Relaxed structures from a DFT study of Al on Si's site in HfSiO4 (I41/amd)

They can include metastable forms and reference structures, such as a clean host or a free molecule. Learned potentials proposed many of the starting structures, and made any amorphous part.

A periodic cell (AlHf16O64Si15, charge -1), relaxed in r2SCAN:
96
Lattice="6.5812 -6.5812 5.9708 6.5812 6.5812 5.9708 -6.5812 -6.5812 5.9708" pbc="T T T"
O -1.219 -1.639 2.656
O 1.22 -1.638 2.656
Si 0 -1.644 3.728
Hf 3.256 1.643 3.756
O 3.29 -2.862 4.149
O 3.3 -0.433 4.149
O 0.001 -2.868 4.802
O 0 -0.447 4.826
Hf 0 -4.935 5.224
Si 3.291 -1.646 5.225
O -4.49 -4.937 5.625
O -2.068 -4.936 5.648
O 2.069 -4.937 5.647
O 4.491 -4.936 5.624
O 4.514 1.646 5.649
O 2.079 1.646 5.69
O 2.075 -1.647 6.302
O 4.504 -1.638 6.302
Si -3.292 -4.936 6.722
Si 3.292 -4.936 6.721
Hf 6.583 -1.677 6.691
Hf 0 -1.643 6.708
Si 3.306 1.644 6.737
Hf 6.583 4.97 6.692
O 6.58 -6.198 7.028
O 6.582 -3.672 7.029
O 0.001 -6.152 7.126
O 0.001 -3.721 7.127
O 6.581 0.426 7.136
O 6.581 2.864 7.137
O -3.296 -6.157 7.792
O 3.298 -6.156 7.793
O -3.298 -3.717 7.794
O 3.298 -3.718 7.794
O 3.31 0.426 7.811
O 3.31 2.864 7.811
Hf -3.298 -8.22 8.211
Hf 3.298 -8.22 8.213
Si 0 -4.936 8.211
Al 6.582 -4.935 8.209
Hf 3.297 -1.653 8.21
Si 6.582 1.645 8.209
O -1.219 -8.208 8.61
O 1.22 -8.208 8.609
O -1.22 -1.666 8.609
O 1.22 -1.665 8.608
O 5.362 -1.652 8.627
O 7.801 -1.652 8.628
O -1.219 -4.936 9.284
O 1.219 -4.936 9.284
O 5.365 1.644 9.293
O 7.797 1.644 9.295
O 5.319 -4.936 9.39
O 7.843 -4.938 9.391
Si 0 -8.212 9.683
Hf 3.325 -4.937 9.731
Si 0 -1.661 9.682
Si 6.581 -1.647 9.699
Hf 3.288 1.646 9.713
Hf 9.874 1.646 9.709
O 3.292 -9.443 10.119
O 3.284 -7.014 10.119
O 3.284 -2.858 10.118
O 9.879 -2.858 10.118
O 3.293 -0.429 10.119
O 9.872 -0.43 10.119
O 0 -9.44 10.73
O 0 -0.434 10.729
O 0 -7.004 10.77
O -0.001 -2.869 10.77
O 6.582 -2.846 10.796
O 6.582 -0.424 10.775
Hf 0.002 -11.519 11.223
Si 3.291 -8.227 11.196
Hf 0.003 -4.937 11.196
Hf 6.58 -4.938 11.167
Si 3.291 -1.646 11.195
Si 9.872 -1.646 11.196
O 2.068 -4.936 11.621
O 4.504 -4.936 11.663
O 2.078 -8.219 12.271
O 4.508 -8.229 12.272
O 2.079 -1.654 12.272
O 11.085 -1.654 12.273
O 4.507 -1.645 12.272
O 8.657 -1.645 12.272
Si 3.276 -4.937 12.709
Hf 6.581 -1.649 12.682
O 6.582 -6.16 13.111
O 6.582 -3.713 13.111
O 3.272 -6.157 13.782
O 3.272 -3.716 13.782
Hf 3.284 -8.233 14.177
Si 6.581 -4.936 14.181
O 5.357 -4.936 15.251
O 7.806 -4.936 15.25

A periodic cell (AlHf16O64Si15, charge +1), relaxed in r2SCAN:
96
Lattice="6.5812 -6.5812 5.9708 6.5812 6.5812 5.9708 -6.5812 -6.5812 5.9708" pbc="T T T"
O 1.181 -1.6 2.647
O -1.247 -1.765 2.707
Si -0.014 -1.648 3.762
Hf 3.355 1.643 3.792
O 3.272 -2.857 4.112
O 3.284 -0.428 4.168
O 0.033 -2.866 4.835
O 0.009 -0.433 4.846
Hf 0.009 -4.928 5.222
Si 3.278 -1.659 5.224
O -2.103 -4.934 5.641
O 2.071 -4.905 5.613
O 4.502 -4.93 5.597
O -4.585 -5.023 5.731
O 2.146 1.628 5.747
O 4.568 1.653 5.666
O 2.08 -1.667 6.336
O 4.509 -1.653 6.28
Si 3.289 -4.95 6.684
Si -3.305 -4.947 6.738
Hf 6.581 -1.583 6.655
Hf 0.004 -1.64 6.752
Si 3.382 1.631 6.776
Hf 6.531 4.88 6.791
O 6.626 -3.613 6.924
O -0.002 -6.128 7.107
O 0.003 -3.699 7.143
O 6.604 0.457 7.123
O 6.598 2.868 7.137
O 6.06 -6.114 7.578
O 3.177 -6.183 7.741
O -3.288 -6.149 7.831
O 3.337 -3.757 7.8
O -3.322 -3.715 7.8
O 3.369 0.413 7.841
O 3.344 2.846 7.845
Hf 3.267 -8.252 8.21
Hf -3.302 -8.225 8.201
Si 0.004 -4.922 8.198
Al 6.872 -4.656 8.203
Hf 3.294 -1.657 8.217
Si 6.596 1.647 8.219
O 1.203 -8.172 8.572
O -1.232 -8.149 8.576
O 7.802 -1.682 8.62
O 5.368 -1.643 8.589
O -1.205 -1.571 8.663
O 1.216 -1.587 8.683
O 5.409 -5.453 8.841
O -1.186 -4.914 9.296
O 1.225 -4.922 9.28
O 5.389 1.643 9.309
O 7.82 1.648 9.275
O 7.907 -4.88 9.494
Si -0.012 -8.137 9.64
Hf 3.238 -4.989 9.63
Si 6.57 -1.66 9.681
Hf 3.314 1.622 9.729
Hf 9.877 1.649 9.662
Si -0.003 -1.561 9.772
O 3.293 -7.038 10.084
O 3.291 -2.892 10.1
O 9.929 -2.857 10.117
O 3.278 -0.449 10.129
O 9.854 -0.421 10.113
O 3.229 -9.475 10.152
O -0.015 -9.373 10.669
O 6.495 -2.934 10.697
O 0.008 -6.952 10.751
O -0.008 -2.816 10.814
O 6.585 -0.456 10.776
O -0.027 -0.367 10.924
Hf -0.031 -11.372 11.108
Si 3.292 -8.235 11.196
Hf 0.044 -4.897 11.195
Si 3.261 -1.675 11.194
Si 9.865 -1.645 11.192
Hf 6.727 -4.967 11.28
O 4.572 -4.961 11.465
O 2.122 -4.945 11.574
O 8.626 -1.707 12.237
O 2.079 -8.173 12.27
O 4.518 -8.245 12.274
O 4.487 -1.656 12.26
O 2.044 -1.647 12.288
O 11.062 -1.646 12.304
Si 3.377 -4.94 12.616
Hf 6.558 -1.624 12.659
O 6.622 -6.135 13.122
O 6.61 -3.703 13.089
O 3.366 -6.142 13.725
O 3.351 -3.721 13.704
Hf 3.299 -8.218 14.177
Si 6.613 -4.906 14.179
O 5.383 -4.898 15.236
O 7.816 -4.912 15.27

A periodic cell (AlHf16O64Si15, atomic moments summing to 0.9 μB), relaxed in r2SCAN:
96
Lattice="6.5812 -6.5812 5.9708 6.5812 6.5812 5.9708 -6.5812 -6.5812 5.9708" pbc="T T T"
O -1.22 -1.636 2.651
O 1.221 -1.634 2.651
Si 0 -1.643 3.723
Hf 3.275 1.647 3.76
O 3.289 -2.862 4.147
O 3.299 -0.429 4.147
O 0.001 -2.865 4.799
O 0 -0.437 4.816
Hf 0 -4.936 5.224
Si 3.291 -1.645 5.222
O -4.498 -4.935 5.631
O -2.07 -4.934 5.645
O 2.07 -4.934 5.646
O 4.498 -4.933 5.63
O 4.516 1.647 5.648
O 2.078 1.648 5.688
O 2.072 -1.645 6.297
O 4.505 -1.639 6.299
Si -3.291 -4.935 6.722
Si 3.292 -4.934 6.722
Hf 6.581 -1.663 6.686
Hf 0.001 -1.646 6.71
Si 3.307 1.647 6.736
Hf 6.581 4.954 6.686
O 6.58 -6.193 7.03
O 6.583 -3.675 7.033
O 0 -6.151 7.123
O 0 -3.719 7.124
O 6.583 0.428 7.134
O 6.583 2.867 7.135
O -3.297 -6.155 7.794
O 3.299 -6.155 7.794
O -3.298 -3.714 7.795
O 3.298 -3.714 7.795
O 3.311 0.425 7.808
O 3.311 2.868 7.81
Hf -3.293 -8.221 8.207
Hf 3.295 -8.221 8.207
Si 0 -4.935 8.209
Al 6.581 -4.934 8.207
Hf 3.295 -1.647 8.208
Si 6.582 1.647 8.208
O -1.221 -8.206 8.607
O 1.222 -8.206 8.608
O -1.221 -1.663 8.607
O 1.222 -1.664 8.607
O 5.362 -1.651 8.622
O 7.802 -1.651 8.622
O -1.219 -4.935 9.282
O 1.22 -4.935 9.282
O 5.366 1.646 9.293
O 7.798 1.646 9.293
O 5.323 -4.934 9.385
O 7.841 -4.938 9.382
Si 0 -8.21 9.68
Hf 3.308 -4.934 9.728
Si 0 -1.66 9.68
Si 6.582 -1.645 9.694
Hf 3.293 1.646 9.706
Hf 9.871 1.646 9.708
O 3.292 -9.443 10.118
O 3.285 -7.01 10.117
O 3.285 -2.859 10.117
O 9.878 -2.858 10.117
O 3.292 -0.425 10.118
O 9.872 -0.425 10.118
O 0 -9.44 10.727
O 0.001 -0.43 10.727
O 0.001 -7.002 10.768
O 0.001 -2.868 10.769
O 6.582 -2.852 10.786
O 6.581 -0.423 10.771
Hf -0.001 -11.516 11.201
Si 3.292 -8.226 11.193
Hf 0 -4.936 11.193
Hf 6.583 -4.935 11.185
Si 3.292 -1.643 11.194
Si 9.872 -1.643 11.193
O 2.067 -4.934 11.618
O 4.506 -4.935 11.66
O 2.077 -8.22 12.27
O 4.509 -8.226 12.269
O 11.087 -1.651 12.27
O 2.076 -1.65 12.27
O 4.51 -1.644 12.269
O 8.654 -1.643 12.269
Si 3.275 -4.934 12.707
Hf 6.582 -1.642 12.68
O 6.582 -6.161 13.109
O 6.582 -3.708 13.111
O 3.27 -6.156 13.779
O 3.271 -3.714 13.78
Hf 3.288 -8.229 14.18
Si 6.582 -4.935 14.178
O 5.355 -4.936 15.246
O 7.808 -4.935 15.248

A periodic cell (AlHf42O168Si41, charge -1), relaxed in r2SCAN:
252
Lattice="-13.1625 0 5.9708 -6.5812 -13.1625 0 3.2906 3.2906 14.927" pbc="T T T"
O -4.501 -8.216 0.326
Si -3.29 -4.936 0.747
O -6.582 -12.776 1.055
O -6.581 -10.257 1.055
O -9.867 -12.737 1.825
O -3.289 -6.153 1.826
O -3.292 -3.719 1.826
Al -6.582 -11.516 2.239
Si -6.581 -4.94 2.235
Hf -3.282 -1.638 2.238
O -7.8 -8.23 2.652
O -5.361 -8.23 2.652
O -5.362 -1.646 2.651
O -1.219 -1.642 2.651
O -11.949 -11.517 3.325
O -7.797 -4.934 3.317
O -5.365 -4.934 3.317
O -7.841 -11.516 3.424
Si -6.581 -8.225 3.727
Hf -9.871 -4.938 3.73
Hf -3.291 -4.936 3.728
Si -6.577 -1.646 3.731
Hf -9.838 -11.518 3.762
O -9.87 -7.006 4.149
O -3.291 -7.005 4.149
O -9.866 -2.865 4.14
O -3.289 -2.867 4.148
O -9.882 -9.437 4.152
O -3.301 -0.436 4.151
O -13.161 -9.441 4.813
O -6.581 -9.423 4.827
O -13.16 -7.009 4.811
O -6.582 -7.002 4.803
O -6.578 -2.863 4.809
O -6.58 -0.431 4.813
O -0.001 -0.448 4.826
Hf -13.159 -11.517 5.222
Hf -6.582 -11.516 5.201
Si -9.874 -8.222 5.229
Hf -13.162 -4.932 5.231
Hf -6.581 -4.937 5.221
Si -3.293 -1.651 5.227
Si -9.868 -1.648 5.22
O -17.649 -11.517 5.622
O -15.228 -11.517 5.644
O -11.086 -4.936 5.637
O -8.655 -4.933 5.638
O -4.507 -4.935 5.637
O -2.073 -4.936 5.638
O -11.098 -11.517 5.656
O -8.662 -11.517 5.69
O -15.233 -8.226 6.301
O -11.09 -8.221 6.31
O -8.66 -8.222 6.311
O -4.503 -8.222 6.311
O -11.082 -1.656 6.297
O -4.509 -1.651 6.308
O -8.651 -1.646 6.3
O -2.079 -1.649 6.31
Si -16.45 -11.517 6.721
Si -9.887 -11.516 6.739
Hf -13.164 -8.228 6.719
Hf -6.582 -8.233 6.712
Si -9.871 -4.933 6.718
Si -3.291 -4.936 6.715
Hf -13.163 -1.61 6.687
Hf -6.583 -1.643 6.718
O -13.163 -10.299 7.135
O -6.585 -10.292 7.139
O -13.163 -6.156 7.133
O -6.585 -6.153 7.126
O -13.162 -3.722 7.125
O -6.584 -3.719 7.128
O -6.582 0.428 7.135
O -0.002 0.42 7.139
O -16.457 -10.297 7.797
O -9.891 -10.298 7.818
O -3.289 -6.152 7.795
O -9.873 -6.15 7.798
O -9.87 -3.718 7.798
O -3.292 -3.72 7.795
O -9.875 0.427 7.796
O -3.311 0.428 7.817
Si -13.169 -11.517 8.215
Si -6.584 -11.517 8.204
Hf -16.461 -8.234 8.21
Hf -9.872 -8.225 8.215
Hf -3.291 -8.227 8.217
Si -13.163 -4.932 8.206
Si -6.584 -4.937 8.205
Hf -9.88 -1.636 8.209
Hf -3.292 -1.644 8.213
O -14.381 -8.224 8.623
O -11.947 -8.224 8.628
O -7.8 -8.223 8.626
O -5.365 -8.223 8.625
O -11.943 -1.641 8.623
O -7.8 -1.648 8.621
O -5.367 -1.647 8.625
O -1.218 -1.648 8.623
O -14.379 -11.518 9.296
O -11.949 -11.517 9.294
O -14.379 -4.938 9.288
O -11.947 -4.938 9.288
O -7.799 -4.937 9.287
O -5.367 -4.937 9.282
O -1.218 1.645 9.29
O 1.215 1.645 9.284
O -18.485 -11.517 9.394
Hf -16.489 -11.516 9.732
Si -13.166 -8.225 9.704
Si -6.582 -8.226 9.703
Hf -9.874 -4.934 9.701
Hf -3.29 -4.935 9.694
Si -13.162 -1.646 9.697
Si -6.585 -1.646 9.701
Si 0 -1.646 9.7
Hf -3.294 1.647 9.712
O -16.443 -9.436 10.123
O -9.871 -9.44 10.124
O -9.872 -7.008 10.119
O -3.29 -7.009 10.116
O -9.873 -2.866 10.119
O -3.291 -2.858 10.11
O -9.861 -0.435 10.122
O -3.291 -0.428 10.122
O -13.163 -9.44 10.785
O -6.584 -9.444 10.78
O -13.165 -7.009 10.783
O -6.584 -7.008 10.78
O -13.162 -2.869 10.774
O -6.586 -2.863 10.78
O -6.582 -0.432 10.784
O -0.002 -0.431 10.779
Hf -13.17 -11.517 11.189
Si -16.451 -8.221 11.2
Si -9.87 -8.223 11.2
Si -3.29 -8.224 11.202
Hf -13.163 -4.934 11.193
Hf -6.582 -4.937 11.191
Si -9.87 -1.649 11.198
Si -3.29 -1.646 11.196
Hf -0.001 1.645 11.188
O -15.227 -11.517 11.626
O -11.089 -4.938 11.608
O -8.657 -4.936 11.608
O -4.508 -4.916 11.588
O -2.073 -4.916 11.588
O -4.51 1.645 11.611
O -2.076 1.644 11.61
O 2.073 1.625 11.59
O -17.664 -11.517 11.66
O -15.235 -8.221 12.28
O -11.088 -8.223 12.277
O -8.654 -8.223 12.28
O -4.515 -8.224 12.266
O -8.654 -1.651 12.279
O -11.084 -1.65 12.28
O -4.508 -1.647 12.273
O -2.073 -1.647 12.273
Hf -13.162 -8.226 12.69
Hf -6.574 -8.227 12.693
Si -9.873 -4.938 12.688
Si -3.29 -4.921 12.666
Hf -13.163 -1.638 12.682
Hf -6.58 -1.646 12.688
Hf 0.001 -1.646 12.685
Si -9.858 1.645 12.708
Si -3.292 1.644 12.69
O -13.156 -10.299 13.103
O -6.585 -10.305 13.094
O -13.158 -6.152 13.1
O -6.585 -6.148 13.095
O -13.159 -3.718 13.097
O -6.585 -3.719 13.096
O -6.577 0.427 13.102
O -0.004 0.427 13.095
O -3.29 -6.146 13.715
O -3.29 -3.71 13.75
O -16.434 -10.299 13.785
O -9.874 -10.301 13.768
O -9.873 -6.154 13.768
O -9.871 -3.723 13.768
O -9.852 0.426 13.785
O -3.291 0.427 13.767
Hf -9.87 -8.228 14.185
Hf -3.29 -8.226 14.204
Si -13.159 -4.934 14.177
Si -6.585 -4.934 14.177
Hf -3.289 -1.651 14.186
Hf -9.871 -1.648 14.184
Si -6.576 1.645 14.179
Si -0.004 1.643 14.175
O -14.377 -8.225 14.595
O -11.946 -8.226 14.594
O -7.805 -8.227 14.602
O -5.384 -8.227 14.578
O -7.796 -1.651 14.595
O -11.944 -1.649 14.594
O -5.366 -1.647 14.592
O -1.214 -1.643 14.592
O -14.377 -4.935 15.252
O -11.944 -4.935 15.259
O -7.802 -4.938 15.256
O -5.371 -4.926 15.254
O -7.791 1.644 15.259
O -5.36 1.644 15.26
O -1.22 1.645 15.255
O 1.21 1.634 15.253
Hf -3.29 -4.971 15.643
Si -13.161 -8.226 15.675
Si -6.582 -8.227 15.679
Hf -9.869 -4.94 15.675
Si -6.58 -1.65 15.674
Hf -9.871 1.643 15.673
Hf -3.287 1.645 15.675
O -16.453 -9.442 16.092
O -9.874 -9.443 16.089
O -9.875 -7.012 16.089
O -9.871 -2.867 16.087
O -3.29 -2.859 16.08
O -9.871 -0.437 16.087
O -3.29 -0.426 16.088
O -13.161 -2.863 16.75
O -13.16 -9.445 16.75
O -13.16 -7.008 16.75
O -6.578 -7.008 16.753
O -6.582 -2.865 16.754
O -6.578 -0.431 16.75
Si -9.87 -8.228 17.172
Hf -13.161 -4.936 17.162
Hf -6.572 -4.945 17.167
Si -9.871 -1.651 17.167
Hf -6.579 1.644 17.162
O -11.085 -4.935 17.579
O -8.653 -4.935 17.578
O -8.653 1.625 17.562
O -4.504 1.644 17.578
O -15.228 -8.224 18.237
O -11.093 -8.227 18.245
O -11.089 -1.652 18.244
O -8.654 -1.651 18.245
Si -9.872 1.63 18.638
Hf -13.168 -8.227 18.665
Si -9.868 -4.935 18.659
O -13.158 -6.147 19.065
O -13.158 -3.718 19.067
O -6.577 2.856 19.065
O -9.872 0.418 19.721
O -9.872 2.856 19.686
Si -13.158 -4.934 20.148
O -11.947 -1.647 20.563

A periodic cell (AlHf16O64Si15, charge -1), relaxed in HSE06:
96
Lattice="6.5812 -6.5812 5.9708 6.5812 6.5812 5.9708 -6.5812 -6.5812 5.9708" pbc="T T T"
O -1.215 -1.636 2.658
O 1.216 -1.636 2.658
Si 0 -1.645 3.728
Hf 3.26 1.645 3.758
O 3.29 -2.857 4.15
O 3.299 -0.437 4.151
O 0.001 -2.864 4.799
O 0 -0.449 4.823
Hf 0 -4.936 5.224
Si 3.291 -1.646 5.225
O -4.487 -4.937 5.627
O 2.073 -4.937 5.649
O 4.488 -4.936 5.627
O -2.072 -4.936 5.65
O 2.084 1.645 5.694
O 4.51 1.645 5.653
O 2.079 -1.647 6.3
O 4.5 -1.638 6.299
Si -3.292 -4.936 6.722
Si 3.292 -4.936 6.721
Hf 6.582 -1.677 6.69
Hf 0 -1.645 6.709
Si 3.307 1.645 6.739
Hf 6.582 4.966 6.691
O 6.581 -6.193 7.027
O 6.582 -3.68 7.028
O 0.001 -6.147 7.129
O 0.001 -3.726 7.129
O 6.582 0.429 7.137
O 6.582 2.861 7.137
O -3.3 -6.152 7.792
O 3.301 -6.151 7.792
O -3.301 -3.721 7.792
O 3.3 -3.722 7.792
O 3.311 0.429 7.811
O 3.311 2.861 7.81
Hf -3.298 -8.22 8.21
Hf 3.298 -8.22 8.211
Si 0 -4.936 8.214
Al 6.582 -4.937 8.21
Hf 3.298 -1.653 8.21
Si 6.582 1.645 8.206
O -1.216 -8.207 8.61
O 1.217 -8.207 8.609
O -1.216 -1.666 8.61
O 1.216 -1.666 8.61
O 5.367 -1.656 8.628
O 7.797 -1.655 8.629
O -1.215 -4.936 9.283
O 1.216 -4.936 9.283
O 5.371 1.645 9.291
O 7.792 1.645 9.291
O 5.325 -4.936 9.393
O 7.838 -4.937 9.393
Si 0 -8.211 9.68
Hf 3.322 -4.937 9.73
Si 0 -1.662 9.681
Si 6.582 -1.647 9.699
Hf 3.291 1.645 9.712
Hf 9.873 1.645 9.71
O 3.292 -9.439 10.121
O 3.284 -7.018 10.121
O 3.283 -2.855 10.121
O 9.88 -2.854 10.121
O 3.292 -0.434 10.12
O 9.871 -0.434 10.121
O 0 -9.433 10.726
O 0 -0.439 10.727
O 0 -7.008 10.767
O 0 -2.865 10.768
O 6.582 -2.843 10.793
O 6.581 -0.428 10.771
Hf 0.001 -11.517 11.215
Si 3.291 -8.227 11.195
Hf 0.001 -4.937 11.196
Hf 6.581 -4.937 11.176
Si 3.291 -1.645 11.195
Si 9.872 -1.645 11.196
O 2.072 -4.936 11.624
O 4.498 -4.936 11.665
O 2.082 -8.219 12.269
O 4.503 -8.228 12.27
O 2.082 -1.653 12.269
O 11.081 -1.653 12.27
O 4.503 -1.645 12.27
O 8.661 -1.644 12.271
Si 3.275 -4.937 12.71
Hf 6.581 -1.646 12.68
O 6.582 -6.157 13.114
O 6.582 -3.716 13.114
O 3.271 -6.153 13.781
O 3.271 -3.72 13.781
Hf 3.284 -8.234 14.179
Si 6.582 -4.936 14.181
O 5.361 -4.936 15.248
O 7.803 -4.936 15.248

A periodic cell (AlHf16O64Si15, net moment 1 μB), relaxed in HSE06:
96
Lattice="6.5812 -6.5812 5.9708 6.5812 6.5812 5.9708 -6.5812 -6.5812 5.9708" pbc="T T T"
O -1.212 -1.627 2.651
O 1.214 -1.627 2.651
Si 0.001 -1.648 3.724
Hf 3.277 1.647 3.766
O 3.29 -2.859 4.149
O 3.313 -0.435 4.152
O 0 -2.865 4.798
O 0.001 -0.449 4.816
Hf 0.001 -4.942 5.23
Si 3.298 -1.647 5.222
O -2.093 -4.941 5.64
O 2.095 -4.941 5.64
O -4.527 -4.888 5.665
O 4.53 -4.888 5.666
O 2.087 1.647 5.691
O 4.518 1.65 5.652
O 4.516 -1.656 6.298
O 2.089 -1.644 6.298
Si -3.297 -4.93 6.728
Si 3.298 -4.93 6.729
Hf 0.002 -1.65 6.698
Hf 6.582 -1.537 6.686
Si 3.31 1.647 6.736
Hf 6.582 4.945 6.679
O 6.583 -6.195 6.981
O 0.001 -6.153 7.125
O 0.001 -3.734 7.115
O 6.582 -3.687 7.115
O 6.582 0.464 7.137
O 6.582 2.873 7.136
O -3.302 -6.149 7.793
O 3.303 -6.149 7.793
O -3.301 -3.718 7.799
O 3.303 -3.718 7.8
O 3.324 0.429 7.806
O 3.313 2.86 7.811
Hf -3.291 -8.22 8.211
Hf 3.292 -8.22 8.208
Si 0.001 -4.94 8.203
Hf 3.287 -1.648 8.211
Si 6.582 1.676 8.219
Al 6.582 -5.08 8.264
O -1.212 -8.225 8.624
O 1.213 -8.225 8.625
O -1.215 -1.679 8.597
O 1.217 -1.679 8.597
O 5.376 -1.652 8.609
O 7.787 -1.653 8.608
O -1.21 -4.933 9.278
O 1.212 -4.934 9.279
O 5.371 1.654 9.293
O 7.793 1.653 9.293
O 5.316 -4.953 9.392
O 7.848 -4.952 9.392
Si 0.001 -8.238 9.7
Hf 3.306 -4.934 9.735
Si 0.001 -1.678 9.66
Si 6.582 -1.651 9.697
Hf 3.297 1.653 9.7
Hf 9.867 1.653 9.701
O 3.293 -9.439 10.12
O 3.271 -7.017 10.123
O 3.293 -2.847 10.117
O 9.872 -2.847 10.117
O 3.281 -0.424 10.126
O 9.883 -0.423 10.126
O 0.001 -0.451 10.698
O 0.001 -9.443 10.778
O 0.001 -7.006 10.77
O 0.001 -2.866 10.76
O 6.582 -2.849 10.785
O 6.582 -0.431 10.765
Hf 0.001 -11.576 11.13
Si 3.285 -8.228 11.194
Hf 0 -4.915 11.175
Hf 6.582 -4.936 11.198
Si 3.293 -1.641 11.197
Si 9.871 -1.641 11.197
O 2.065 -4.932 11.622
O 4.496 -4.934 11.661
O 2.067 -8.237 12.269
O 4.494 -8.226 12.27
O 2.08 -1.653 12.267
O 11.085 -1.653 12.266
O 4.505 -1.64 12.274
O 8.659 -1.64 12.273
Si 3.272 -4.934 12.706
Hf 6.583 -1.652 12.688
O 6.582 -6.165 13.106
O 6.582 -3.721 13.11
O 3.258 -6.152 13.777
O 3.27 -3.722 13.782
Hf 3.295 -8.229 14.184
Si 6.582 -4.945 14.166
O 5.363 -4.949 15.241
O 7.801 -4.949 15.241

A periodic cell (AlHf16O64Si15, charge +1), relaxed in HSE06:
96
Lattice="6.5812 -6.5812 5.9708 6.5812 6.5812 5.9708 -6.5812 -6.5812 5.9708" pbc="T T T"
O -1.244 -1.766 2.71
O 1.179 -1.598 2.653
Si -0.015 -1.646 3.763
Hf 3.352 1.643 3.793
O 3.271 -2.855 4.116
O 3.282 -0.433 4.169
O 0.032 -2.861 4.833
O 0.005 -0.434 4.846
Hf 0.008 -4.927 5.222
Si 3.278 -1.659 5.224
O -2.105 -4.937 5.646
O 2.075 -4.906 5.614
O 4.502 -4.933 5.599
O -4.578 -5.026 5.727
O 4.565 1.651 5.671
O 2.15 1.628 5.751
O 2.082 -1.666 6.332
O 4.505 -1.655 6.278
Si 3.291 -4.951 6.683
Si -3.307 -4.948 6.738
Hf 6.581 -1.584 6.654
Hf 0.004 -1.643 6.751
Si 3.382 1.63 6.778
Hf 6.533 4.881 6.792
O 6.641 -3.616 6.924
O -0.002 -6.126 7.11
O 0.003 -3.704 7.144
O 6.606 0.46 7.126
O 6.601 2.866 7.14
O 6.059 -6.104 7.595
O 3.173 -6.18 7.737
O -3.296 -6.147 7.828
O 3.339 -3.759 7.794
O -3.323 -3.72 7.798
O 3.367 0.415 7.841
O 3.345 2.843 7.843
Hf 3.267 -8.252 8.211
Hf -3.305 -8.227 8.2
Si 0.003 -4.924 8.198
Al 6.872 -4.651 8.206
Hf 3.293 -1.659 8.217
Si 6.595 1.647 8.22
O -1.23 -8.152 8.577
O 1.199 -8.172 8.573
O 5.372 -1.652 8.591
O 7.798 -1.681 8.62
O -1.201 -1.572 8.668
O 1.211 -1.588 8.686
O 5.416 -5.457 8.824
O -1.183 -4.912 9.293
O 1.222 -4.918 9.277
O 5.391 1.642 9.306
O 7.815 1.647 9.274
O 7.902 -4.871 9.494
Si -0.013 -8.136 9.638
Hf 3.24 -4.988 9.63
Si 6.571 -1.661 9.681
Hf 3.314 1.623 9.731
Hf 9.874 1.649 9.662
Si -0.003 -1.559 9.773
O 3.293 -7.039 10.089
O 3.291 -2.89 10.102
O 9.926 -2.853 10.119
O 3.28 -0.454 10.13
O 9.856 -0.423 10.115
O 3.23 -9.469 10.153
O -0.015 -9.369 10.666
O 0.006 -6.954 10.746
O 6.494 -2.93 10.697
O -0.009 -2.811 10.814
O 6.583 -0.459 10.772
O -0.023 -0.37 10.921
Hf -0.028 -11.374 11.106
Si 3.293 -8.234 11.198
Hf 0.041 -4.899 11.196
Si 3.26 -1.677 11.194
Si 9.866 -1.644 11.191
Hf 6.724 -4.965 11.282
O 4.569 -4.959 11.469
O 2.126 -4.946 11.575
O 8.632 -1.705 12.236
O 2.082 -8.175 12.268
O 4.515 -8.244 12.273
O 4.482 -1.655 12.258
O 2.047 -1.647 12.284
O 11.06 -1.643 12.3
Si 3.378 -4.94 12.616
Hf 6.559 -1.624 12.657
O 6.623 -6.133 13.127
O 6.611 -3.706 13.092
O 3.365 -6.139 13.72
O 3.35 -3.725 13.701
Hf 3.299 -8.218 14.176
Si 6.613 -4.906 14.179
O 5.385 -4.895 15.232
O 7.813 -4.909 15.267
